Relaxed structures: ZrO2

Biaxial strain was applied to ZrO2 in the (100) plane. Positive strain is tensile. The atoms and the rest of the lattice relaxed, so that the only stress is the imposed one.

ZrO2 (P21/c), -1.6% biaxial strain in the (100) plane, relaxed in PBE (VASP):
{"group": "P2_1/c", "cell": {"a": 5.254, "b": 5.161, "c": 5.294, "beta": 99.68}, "sites": [["O", "4e", 0.0678, 0.1683, 0.8438], ["O", "4e", 0.4515, 0.7439, 0.9795], ["Zr", "4e", 0.2754, 0.0412, 0.2085]]}

ZrO2 (P21/c), -0.8% biaxial strain in the (100) plane, relaxed in PBE (VASP):
{"group": "P2_1/c", "cell": {"a": 5.223, "b": 5.203, "c": 5.337, "beta": 99.67}, "sites": [["O", "4e", 0.066, 0.1719, 0.8477], ["O", "4e", 0.4512, 0.7437, 0.9777], ["Zr", "4e", 0.2756, 0.0423, 0.2093]]}

ZrO2 (P21/c), +0.8% biaxial strain in the (100) plane, relaxed in PBE (VASP):
{"group": "P2_1/c", "cell": {"a": 5.161, "b": 5.287, "c": 5.423, "beta": 99.65}, "sites": [["O", "4e", 0.0648, 0.1738, 0.8512], ["O", "4e", 0.4507, 0.7426, 0.9736], ["Zr", "4e", 0.276, 0.0449, 0.2109]]}

ZrO2 (P21/c), +1.6% biaxial strain in the (100) plane, relaxed in PBE (VASP):
{"group": "P2_1/c", "cell": {"a": 5.131, "b": 5.328, "c": 5.466, "beta": 99.67}, "sites": [["O", "4e", 0.0643, 0.174, 0.8524], ["O", "4e", 0.4508, 0.7417, 0.9711], ["Zr", "4e", 0.2761, 0.0466, 0.212]]}

ZrO2 (P21/c), +1.6% biaxial strain in the (100) plane, other dimensions held, relaxed in PBE (VASP):
{"group": "P2_1/c", "cell": {"a": 5.194, "b": 5.328, "c": 5.466, "beta": 99.81}, "sites": [["O", "4e", 0.0629, 0.1763, 0.8542], ["O", "4e", 0.4537, 0.7422, 0.9694], ["Zr", "4e", 0.275, 0.047, 0.212]]}
